Relaxed structures: Hf2ZrS3Se3

Sheets with different numbers of layers were taken from layered Hf2ZrS3Se3, stacked as in the bulk. Each sheet stands free in vacuum, and its atoms and in-plane lattice relaxed.

A sheet of Hf2ZrS3Se3 (Cm), 1 layer, relaxed in PBE+D3(BJ) (GPAW):
9
Lattice="9.7327 0 0 -0.6973 3.6176 0 0 0 16.2236" pbc="T T F"
Se 8.347 1.609 6.498
S 2.099 0.405 6.686
S 4.844 2.81 6.664
Hf 0.028 0.005 8.098
Zr 6.218 1.198 8.096
Hf 2.799 2.415 8.103
S 4.149 0.8 9.546
Se 0.704 2.012 9.726
Se 6.955 3.217 9.713

A sheet of Hf2ZrS3Se3 (Cm), 2 layers, relaxed in PBE+D3(BJ) (GPAW):
18
Lattice="9.7139 0 0 -0.696 3.6107 0 0 0 22.1492" pbc="T T F"
Se 8.327 1.605 6.477
S 2.099 0.405 6.675
S 4.827 2.803 6.651
Hf 0.026 0.005 8.079
Zr 6.203 1.196 8.084
Hf 2.79 2.41 8.1
S 4.141 0.798 9.544
Se 0.694 2.006 9.711
Se 6.943 3.211 9.694
Se 4.807 2.799 12.445
S 2.007 0.387 12.595
S 8.278 1.596 12.62
Hf 6.214 1.198 14.044
Zr 2.68 2.389 14.03
Hf 8.981 3.604 14.036
S 0.614 1.991 15.48
Se 4.107 0.792 15.656
Se 6.896 3.202 15.67
